Relaxed structures: Y6As2SbBi3

In Y6As2SbBi3, one Y atom in 18 (next to 3 As and 3 Bi) was replaced by Ca or La. All runs used one cell of 36 atoms, in which the atoms and the lattice relaxed.

Y6As2SbBi3 (P-1), relaxed in r2SCAN:
{"group": "P-1", "cell": {"a": 4.324, "b": 8.712, "c": 9.713, "alpha": 76.68, "beta": 77.15, "gamma": 89.99}, "sites": [["As", "2i", 0.3319, 0.1645, 0.3363], ["Bi", "1a", 0, 0, 0], ["Bi", "2i", 0.3357, 0.6681, 0.3287], ["Sb", "1c", 0, 0.5, 0], ["Y", "2i", 0.1679, 0.5993, 0.6643], ["Y", "2i", 0.1722, 0.0718, 0.6556], ["Y", "2i", 0.4929, 0.249, 0.0143]]}

Y6As2SbBi3 (P-1), relaxed in PBEsol:
{"group": "P-1", "cell": {"a": 4.26, "b": 8.599, "c": 9.584, "alpha": 76.6, "beta": 77.18, "gamma": 89.98}, "sites": [["As", "2i", 0.3317, 0.1648, 0.3365], ["Bi", "1a", 0, 0, 0], ["Bi", "2i", 0.3363, 0.6683, 0.3273], ["Sb", "1c", 0, 0.5, 0], ["Y", "2i", 0.1682, 0.6005, 0.6643], ["Y", "2i", 0.1723, 0.0707, 0.6553], ["Y", "2i", 0.4919, 0.2492, 0.0161]]}

Y6As2SbBi3 (P-1), relaxed in HSE06:
{"group": "P-1", "cell": {"a": 4.313, "b": 8.69, "c": 9.688, "alpha": 76.68, "beta": 77.15, "gamma": 89.99}, "sites": [["As", "2i", 0.3319, 0.1645, 0.3363], ["Bi", "1a", 0, 0, 0], ["Bi", "2i", 0.3358, 0.6682, 0.3284], ["Sb", "1c", 0, 0.5, 0], ["Y", "2i", 0.168, 0.599, 0.6642], ["Y", "2i", 0.1721, 0.0721, 0.6558], ["Y", "2i", 0.4929, 0.249, 0.0142]]}

Y6As2SbBi3 (P-1), relaxed in HISS:
{"group": "P-1", "cell": {"a": 4.318, "b": 8.689, "c": 9.69, "alpha": 76.75, "beta": 77.13, "gamma": 90.0}, "sites": [["As", "2i", 0.3319, 0.1644, 0.3362], ["Bi", "1a", 0, 0, 0], ["Bi", "2i", 0.3356, 0.6681, 0.3289], ["Sb", "1c", 0, 0.5, 0], ["Y", "2i", 0.1679, 0.5985, 0.6642], ["Y", "2i", 0.172, 0.0726, 0.656], ["Y", "2i", 0.4933, 0.2488, 0.0134]]}

Ca substituting for Y (next to 3 As and 3 Bi) in Y6As2SbBi3 (P-1), 1 in 18, relaxed in r2SCAN:
36
Lattice="-2.0799 4.33 8.4753 -7.4076 2.1671 -8.4837 -9.4843 -6.4924 -0.0079" pbc="T T T"
As -10.945 -0.001 -7.091
Y -8.054 0.005 -6.373
Bi -14.474 -2.134 -5.655
Y -11.43 -2.174 -5.101
Sb -8.453 -2.16 -4.243
Sb -8.454 2.166 -4.246
Y -14.963 0.005 -3.388
Y -5.467 2.163 -3.415
Bi -11.909 -4.324 -2.823
Bi -11.912 0.003 -2.82
Y -8.831 0.001 -2.117
Y -8.82 4.336 -2.109
As -15.429 -2.209 -1.446
As -5.96 0.002 -1.397
Y -12.621 -2.153 -0.612
Y -3.128 0 -0.613
Y -12.619 2.161 -0.613
Bi -9.488 -2.164 -0.009
Bi -0.038 0.001 -0.004
Bi -9.486 2.168 -0.008
Y -6.37 -2.174 0.6
Ca -15.856 0.005 0.59
Y -6.37 2.175 0.595
As -12.957 0.003 1.399
As -3.536 2.169 1.394
Y -10.131 -4.33 2.103
Y -10.131 0.003 2.108
Bi -7.05 -0.002 2.805
Bi -7.066 4.31 2.821
Y -13.508 -2.15 3.378
Y -4.017 0.002 3.393
Sb -10.525 -2.163 4.236
Y -7.548 2.167 5.074
Bi -4.498 2.164 5.66
Y -10.899 -0.001 6.365
As -8.023 0.048 7.038

Ca substituting for Y (next to 3 As and 3 Bi) in Y6As2SbBi3 (P-1), 1 in 18, relaxed in PBEsol:
36
Lattice="-2.0745 4.2619 8.3706 -7.2966 2.1384 -8.3592 -9.3646 -6.3907 0.0158" pbc="T T T"
As -10.795 0.005 -6.973
Y -7.96 0.008 -6.269
Bi -14.291 -2.102 -5.556
Y -11.272 -2.135 -5.015
Sb -8.336 -2.125 -4.169
Sb -8.339 2.137 -4.171
Y -5.395 2.129 -3.35
Y -14.771 0.011 -3.302
Bi -11.744 -4.255 -2.755
Bi -11.748 0.007 -2.756
Y -8.704 0.004 -2.073
Y -8.693 4.272 -2.067
As -15.232 -2.167 -1.391
As -5.881 0.003 -1.37
Y -12.463 -2.118 -0.565
Y -3.094 0.001 -0.586
Y -12.462 2.133 -0.567
Bi -9.369 -2.128 0.014
Bi -0.031 0.001 -0.001
Bi -9.368 2.137 0.014
Y -6.286 -2.136 0.598
Ca -15.652 0.01 0.606
Y -6.287 2.14 0.591
As -12.807 0.007 1.412
As -3.498 2.136 1.386
Y -10.03 -4.261 2.104
Y -10.022 0.005 2.107
Bi -6.978 -0.002 2.785
Bi -6.996 4.249 2.79
Y -13.342 -2.116 3.359
Y -3.97 0.003 3.351
Sb -10.402 -2.128 4.206
Y -7.469 2.136 5.034
Bi -4.446 2.132 5.6
Y -10.766 0.001 6.305
As -7.938 0.044 6.967

Ca substituting for Y (next to 3 As and 3 Bi) in Y6As2SbBi3 (P-1), 1 in 18, relaxed in HSE06:
36
Lattice="-2.0742 4.3197 8.4573 -7.3908 2.1608 -8.466 -9.4628 -6.4773 -0.0088" pbc="T T T"
As -10.92 -0.002 -7.076
Y -8.037 0.004 -6.36
Bi -14.444 -2.127 -5.642
Y -11.407 -2.17 -5.089
Sb -8.435 -2.156 -4.234
Sb -8.435 2.16 -4.237
Y -14.926 0.005 -3.382
Y -5.452 2.156 -3.411
Bi -11.879 -4.315 -2.817
Bi -11.881 0.002 -2.815
Y -8.811 0.001 -2.113
Y -8.799 4.324 -2.104
As -15.393 -2.208 -1.447
As -5.947 0.001 -1.395
Y -12.59 -2.149 -0.613
Y -3.121 -0.001 -0.613
Y -12.587 2.155 -0.614
Bi -9.467 -2.16 -0.01
Bi -0.042 0.001 -0.005
Bi -9.464 2.162 -0.009
Y -6.357 -2.169 0.6
Ca -15.82 0.005 0.589
Y -6.356 2.169 0.595
As -12.923 0.002 1.397
As -3.528 2.164 1.391
Y -10.108 -4.32 2.097
Y -10.106 0.002 2.103
Bi -7.035 -0.003 2.798
Bi -7.052 4.297 2.815
Y -13.478 -2.146 3.372
Y -4.009 0.002 3.387
Sb -10.501 -2.159 4.226
Y -7.527 2.162 5.062
Bi -4.483 2.159 5.648
Y -10.873 -0.001 6.351
As -8.004 0.05 7.02

Ca substituting for Y (next to 3 As and 3 Bi) in Y6As2SbBi3 (P-1), 1 in 18, relaxed in HISS:
36
Lattice="-2.0729 4.3218 8.4586 -7.3938 2.1615 -8.469 -9.465 -6.4808 -0.0106" pbc="T T T"
As -10.923 -0.003 -7.08
Y -8.033 0.004 -6.364
Bi -14.445 -2.126 -5.643
Y -11.41 -2.173 -5.091
Sb -8.438 -2.157 -4.237
Sb -8.438 2.16 -4.24
Y -14.93 0.005 -3.387
Y -5.453 2.158 -3.416
Bi -11.885 -4.318 -2.82
Bi -11.887 0.001 -2.818
Y -8.818 0 -2.114
Y -8.805 4.326 -2.104
As -15.397 -2.212 -1.451
As -5.95 0.001 -1.395
Y -12.592 -2.15 -0.618
Y -3.121 -0.001 -0.617
Y -12.589 2.155 -0.619
Bi -9.469 -2.161 -0.012
Bi -0.045 0.001 -0.006
Bi -9.466 2.163 -0.011
Y -6.36 -2.171 0.6
Ca -15.826 0.004 0.59
Y -6.359 2.172 0.596
As -12.922 0.002 1.394
As -3.527 2.165 1.391
Y -10.103 -4.323 2.094
Y -10.102 0.002 2.101
Bi -7.033 -0.004 2.797
Bi -7.05 4.296 2.818
Y -13.481 -2.146 3.372
Y -4.01 0.002 3.389
Sb -10.502 -2.16 4.225
Y -7.528 2.162 5.059
Bi -4.486 2.159 5.647
Y -10.879 -0.002 6.352
As -8.005 0.051 7.019

La substituting for Y (next to 3 As and 3 Bi) in Y6As2SbBi3 (P-1), 1 in 18, relaxed in r2SCAN:
36
Lattice="-2.0761 4.3384 8.488 -7.4254 2.1714 -8.5042 -9.5006 -6.5086 -0.0144" pbc="T T T"
As -10.965 0.002 -7.111
Y -8.081 0.002 -6.396
Bi -14.502 -2.113 -5.645
Y -11.434 -2.162 -5.098
Sb -8.461 -2.163 -4.262
Sb -8.464 2.165 -4.266
Y -14.981 0.027 -3.418
Y -5.479 2.152 -3.429
Bi -11.938 -4.342 -2.842
Bi -11.937 0.005 -2.832
Y -8.856 0 -2.131
Y -8.852 4.329 -2.142
As -15.455 -2.219 -1.464
As -5.978 -0.001 -1.409
Y -12.61 -2.18 -0.635
Y -3.157 -0.001 -0.622
Y -12.607 2.182 -0.629
Bi -9.498 -2.169 -0.014
Bi -0.08 0 -0.027
Bi -9.495 2.17 -0.017
Y -6.38 -2.155 0.602
La -15.909 -0.001 0.605
Y -6.375 2.158 0.588
As -12.971 0.001 1.395
As -3.538 2.169 1.39
Y -10.155 -4.34 2.097
Y -10.122 0.001 2.107
Bi -7.051 0.005 2.81
Bi -7.074 4.28 2.845
Y -13.506 -2.176 3.387
Y -4.015 0.001 3.397
Sb -10.533 -2.17 4.232
Y -7.558 2.165 5.087
Bi -4.509 2.169 5.665
Y -10.936 0.012 6.348
As -8.035 0.051 7.056

La substituting for Y (next to 3 As and 3 Bi) in Y6As2SbBi3 (P-1), 1 in 18, relaxed in PBEsol:
36
Lattice="-2.0558 4.2726 8.3758 -7.3202 2.1411 -8.3851 -9.3738 -6.4106 -0.0055" pbc="T T T"
As -10.816 0.006 -7.004
Y -7.983 0.005 -6.305
Bi -14.315 -2.077 -5.556
Y -11.274 -2.128 -5.031
Sb -8.342 -2.129 -4.2
Sb -8.347 2.134 -4.203
Y -5.404 2.116 -3.375
Y -14.784 0.031 -3.343
Bi -11.764 -4.276 -2.792
Bi -11.764 0.007 -2.784
Y -8.721 0.001 -2.099
Y -8.714 4.265 -2.109
As -15.246 -2.182 -1.434
As -5.898 -0.001 -1.391
Y -12.45 -2.145 -0.606
Y -3.125 -0.001 -0.603
Y -12.449 2.15 -0.599
Bi -9.372 -2.135 -0.007
Bi -0.082 0 -0.032
Bi -9.37 2.137 -0.011
Y -6.291 -2.121 0.593
La -15.699 -0.001 0.607
Y -6.286 2.126 0.572
As -12.804 0.002 1.389
As -3.493 2.136 1.375
Y -10.036 -4.276 2.078
Y -10.001 0.002 2.089
Bi -6.969 0.007 2.78
Bi -6.993 4.211 2.809
Y -13.326 -2.141 3.341
Y -3.959 0.002 3.345
Sb -10.395 -2.137 4.183
Y -7.464 2.131 5.037
Bi -4.442 2.137 5.594
Y -10.777 0.012 6.27
As -7.934 0.048 6.973

La substituting for Y (next to 3 As and 3 Bi) in Y6As2SbBi3 (P-1), 1 in 18, relaxed in HSE06:
36
Lattice="-2.0708 4.3267 8.4662 -7.4052 2.1657 -8.4821 -9.4753 -6.4913 -0.0139" pbc="T T T"
As -10.935 0.002 -7.093
Y -8.058 0.002 -6.38
Bi -14.465 -2.106 -5.629
Y -11.405 -2.157 -5.083
Sb -8.438 -2.157 -4.251
Sb -8.441 2.159 -4.255
Y -14.94 0.028 -3.408
Y -5.462 2.146 -3.423
Bi -11.904 -4.33 -2.834
Bi -11.903 0.005 -2.825
Y -8.833 0 -2.125
Y -8.828 4.317 -2.136
As -15.414 -2.212 -1.459
As -5.963 -0.001 -1.406
Y -12.575 -2.173 -0.635
Y -3.148 -0.001 -0.623
Y -12.572 2.176 -0.629
Bi -9.472 -2.164 -0.014
Bi -0.081 0 -0.029
Bi -9.47 2.164 -0.016
Y -6.365 -2.151 0.604
La -15.869 -0.002 0.608
Y -6.36 2.153 0.588
As -12.937 0.001 1.392
As -3.527 2.163 1.387
Y -10.127 -4.329 2.091
Y -10.093 0.001 2.101
Bi -7.034 0.005 2.803
Bi -7.057 4.267 2.838
Y -13.472 -2.169 3.38
Y -4.006 0.001 3.39
Sb -10.505 -2.164 4.221
Y -7.537 2.158 5.073
Bi -4.495 2.163 5.65
Y -10.907 0.011 6.332
As -8.015 0.05 7.04

La substituting for Y (next to 3 As and 3 Bi) in Y6As2SbBi3 (P-1), 1 in 18, relaxed in HISS:
36
Lattice="-2.0646 4.3322 8.4671 -7.4123 2.1676 -8.4897 -9.4771 -6.5 -0.021" pbc="T T T"
As -10.941 0.001 -7.104
Y -8.057 0.001 -6.388
Bi -14.467 -2.111 -5.641
Y -11.413 -2.161 -5.089
Sb -8.443 -2.161 -4.258
Sb -8.445 2.162 -4.262
Y -14.943 0.026 -3.426
Y -5.465 2.149 -3.43
Bi -11.913 -4.336 -2.845
Bi -11.91 0.004 -2.835
Y -8.843 0 -2.13
Y -8.838 4.322 -2.141
As -15.418 -2.218 -1.47
As -5.966 -0.001 -1.408
Y -12.574 -2.177 -0.649
Y -3.145 -0.001 -0.63
Y -12.57 2.178 -0.643
Bi -9.474 -2.167 -0.021
Bi -0.08 0 -0.027
Bi -9.47 2.167 -0.023
Y -6.368 -2.154 0.602
La -15.872 -0.003 0.598
Y -6.363 2.156 0.589
As -12.935 0 1.382
As -3.526 2.166 1.384
Y -10.121 -4.335 2.083
Y -10.087 0 2.093
Bi -7.03 0.004 2.798
Bi -7.052 4.273 2.836
Y -13.473 -2.173 3.376
Y -4.006 0 3.393
Sb -10.504 -2.168 4.216
Y -7.533 2.16 5.064
Bi -4.495 2.166 5.648
Y -10.912 0.01 6.328
As -8.011 0.05 7.034
